Relaxed structures: CrRhPt14

In CrRhPt14, one Pt atom in 28 (site 5 of 5) was replaced by Ni or Zn. All runs used one cell of 32 atoms, in which the atoms and the lattice relaxed.

Ni substituting for Pt (site 5 of 5) in CrRhPt14 (P4/mmm), 1 in 28, spin-polarized, relaxed in PBEsol (doubtful):
32
Lattice="-5.4885 5.4885 0 -5.4904 -5.4904 0.0007 5.4889 0.0004 7.7747" pbc="T T T"
Cr -5.483 -5.483 0.008
Pt -5.461 -2.788 0.022
Rh -2.764 -2.764 0.022
Rh -8.225 -2.736 0.016
Pt -8.277 0.028 0.022
Cr -5.497 -0.008 0.005
Pt -2.745 -0.001 0.015
Pt -5.489 2.744 0.015
Ni -4.113 -4.113 1.909
Pt -6.851 -1.362 1.882
Pt -4.128 -1.398 1.895
Pt -1.365 -1.365 1.894
Pt -6.887 1.36 1.895
Pt -4.125 1.363 1.898
Pt -1.309 1.358 1.89
Pt -4.131 4.179 1.89
Pt -2.762 -5.477 3.868
Pt -5.477 -2.762 3.868
Pt -2.765 -2.765 3.859
Pt -5.498 -0.01 3.881
Pt -2.738 -0.002 3.875
Pt 0.018 0.018 3.868
Pt -5.49 2.75 3.875
Pt -2.734 2.754 3.878
Pt -1.369 -4.123 5.879
Pt -4.123 -1.369 5.879
Pt -1.366 -1.366 5.882
Pt 1.357 -1.364 5.887
Pt -4.127 1.361 5.863
Pt -1.364 1.357 5.887
Pt 1.364 1.364 5.89
Pt -1.364 4.124 5.893

Zn substituting for Pt (site 5 of 5) in CrRhPt14 (P4/mmm), 1 in 28, spin-polarized, relaxed in PBEsol:
32
Lattice="-5.4978 5.4978 0 -5.5021 -5.5021 0.0001 5.4999 0.0021 7.7832" pbc="T T T"
Pt -5.47 -2.803 0.016
Rh -2.764 -2.764 0.008
Rh -8.239 -2.741 0.018
Pt -8.301 0.028 0.016
Cr -5.509 -0.011 0.007
Pt -2.753 0.001 0.017
Pt -5.496 2.745 0.017
Pt -6.865 -1.367 1.881
Pt -4.138 -1.394 1.894
Pt -1.369 -1.369 1.893
Pt -6.892 1.36 1.894
Pt -4.128 1.37 1.899
Pt -1.308 1.359 1.89
Pt -4.139 4.19 1.89
Zn -4.104 -4.104 1.969
Pt -2.762 -5.494 3.881
Pt -5.494 -2.762 3.881
Pt -2.76 -2.76 3.874
Pt -5.508 -0.01 3.881
Pt -2.746 0.002 3.871
Pt 0.008 0.008 3.883
Pt -5.495 2.752 3.871
Pt -2.736 2.762 3.881
Pt -1.375 -4.128 5.883
Pt -4.128 -1.375 5.883
Pt -1.37 -1.37 5.887
Pt 1.356 -1.366 5.894
Pt -4.135 1.363 5.861
Pt -1.366 1.356 5.894
Pt 1.366 1.366 5.899
Pt -1.365 4.133 5.9
Cr -0.019 5.479 7.75
